Relaxed structures: Ag2O

One point defect at a time was put into strained Ag2O: O vacancy; O interstitial. The perfect cell has 24 atoms. Its lattice was held, and the atoms relaxed.

Ag2O (P42/nnm), under +1.5% of biaxial strain in the (001) plane, relaxed in PBEsol (Quantum ESPRESSO):
{"group": "P4_2/nnm", "origin": 2, "cell": {"a": 4.786, "c": 4.575}, "sites": [["Ag", "4f", 0, 0, 0], ["O", "2b", 0.25, 0.75, 0.75]]}

Ag2O (P42/nnm), under +1.5% of biaxial strain in the (001) plane, relaxed in LDA (CP2K):
{"group": "P4_2/nnm", "origin": 2, "cell": {"a": 4.786, "c": 4.443}, "sites": [["Ag", "4f", 0, 0, 0], ["O", "2b", 0.25, 0.75, 0.75]]}

A neutral O vacancy in Ag2O (P42/nnm), under +1.5% of biaxial strain in the (001) plane, 24-atom cell, relaxed in PBEsol (Quantum ESPRESSO):
{"group": "I-42m", "cell": {"a": 9.572, "c": 9.151}, "sites": [["Ag", "8i", 0.1016, 0.1016, 0.6069], ["Ag", "8i", 0.1299, 0.1299, 0.123], ["Ag", "16j", 0.1208, 0.369, 0.8691], ["O", "2a", 0, 0, 0], ["O", "4c", 0, 0.5, 0], ["O", "8i", 0.2365, 0.2365, 0.736]]}

A neutral O vacancy in Ag2O (P42/nnm), under +1.5% of biaxial strain in the (001) plane, 24-atom cell, relaxed in LDA (CP2K):
{"group": "I-42m", "cell": {"a": 9.572, "c": 8.885}, "sites": [["Ag", "8i", 0.1003, 0.1003, 0.6096], ["Ag", "8i", 0.1302, 0.1302, 0.1228], ["Ag", "16j", 0.119, 0.3678, 0.868], ["O", "2a", 0, 0, 0], ["O", "4c", 0, 0.5, 0], ["O", "8i", 0.2358, 0.2358, 0.7348]]}

A neutral O interstitial in Ag2O (P42/nnm), under +1.5% of biaxial strain in the (001) plane, 24-atom cell, relaxed in PBEsol (Quantum ESPRESSO):
25
Lattice="4.7858 4.7858 -4.5754 -4.7858 -4.7858 -4.5754 -4.7858 4.7858 4.5754" pbc="T T T"
Ag 1.155 1.297 -5.667
Ag -1.032 -1.02 -5.456
O -0.013 4.559 -4.352
O 0.026 0.295 -4.275
Ag -3.572 -0.982 -3.707
Ag -5.764 1.415 -3.432
Ag -3.686 3.492 -3.432
Ag -1.325 5.854 -3.432
Ag 1.411 3.606 -3.156
Ag -1.36 1.274 -3.048
O -2.62 -2.406 -2.511
O -6.839 2.415 -2.031
O -2.676 2.529 -1.962
Ag 1.373 6.147 -1.407
Ag -5.881 -1.238 -1.197
Ag -8.041 0.97 -1.18
O 0.036 2.429 -1.144
Ag -1.423 3.924 -1.107
Ag -3.723 1.133 -0.89
O 0.022 5.126 -0.256
Ag -1.119 1.033 0.76
Ag -3.427 3.752 1.144
O -2.098 2.419 1.987
Ag -6.046 3.456 3.178
O -4.649 4.503 4.249

A neutral O interstitial in Ag2O (P42/nnm), under +1.5% of biaxial strain in the (001) plane, 24-atom cell, relaxed in optB88-vdW (VASP):
25
Lattice="4.7858 4.7858 -4.7711 -4.7858 -4.7858 -4.7711 -4.7858 4.7858 4.7711" pbc="T T T"
Ag -1.09 3.544 -5.995
Ag 1.151 1.303 -5.932
Ag -1.057 -1.055 -5.718
O 0.003 4.593 -4.575
O 0.03 0.264 -4.525
Ag -3.618 -1.051 -3.848
Ag -5.788 1.39 -3.578
Ag -3.674 3.505 -3.578
Ag -1.3 5.878 -3.578
Ag 1.342 3.561 -3.308
Ag -1.288 1.316 -3.249
O -6.915 -2.363 -2.631
O -2.586 -2.39 -2.582
O -6.863 2.392 -2.152
O -2.644 2.523 -2.105
Ag 1.338 6.122 -1.439
Ag -8.049 0.966 -1.22
O 0.041 2.434 -1.193
Ag -1.427 3.916 -1.166
Ag -3.687 1.16 -0.948
O -0.001 5.101 -0.233
Ag -1.077 1.105 0.864
Ag -3.439 3.74 1.193
Ag -6.019 3.492 3.334
O -4.656 4.535 4.491

A neutral O interstitial in Ag2O (P42/nnm), under +1.5% of biaxial strain in the (001) plane, 24-atom cell, relaxed in LDA (CP2K):
25
Lattice="4.7858 4.7858 -4.4426 -4.7858 -4.7858 -4.4426 -4.7858 4.7858 4.4426" pbc="T T T"
Ag 1.137 1.321 -5.491
Ag -1.032 -0.991 -5.282
O -0.017 4.543 -4.201
O 0.028 0.313 -4.114
Ag -3.557 -0.962 -3.621
Ag -5.74 1.439 -3.332
Ag -3.695 3.483 -3.332
Ag -1.356 5.823 -3.332
Ag 1.431 3.622 -3.043
Ag -1.392 1.249 -2.92
O -2.636 -2.41 -2.462
O -6.828 2.423 -1.949
O -2.688 2.532 -1.872
Ag 1.402 6.147 -1.382
Ag -5.857 -1.256 -1.173
Ag -8.032 0.966 -1.151
O 0.035 2.428 -1.111
Ag -1.427 3.933 -1.07
Ag -3.74 1.126 -0.847
O 0.03 5.136 -0.272
Ag -1.144 1.001 0.699
Ag -3.412 3.767 1.111
O -2.08 2.421 1.892
Ag -6.053 3.439 3.068
O -4.647 4.491 4.094
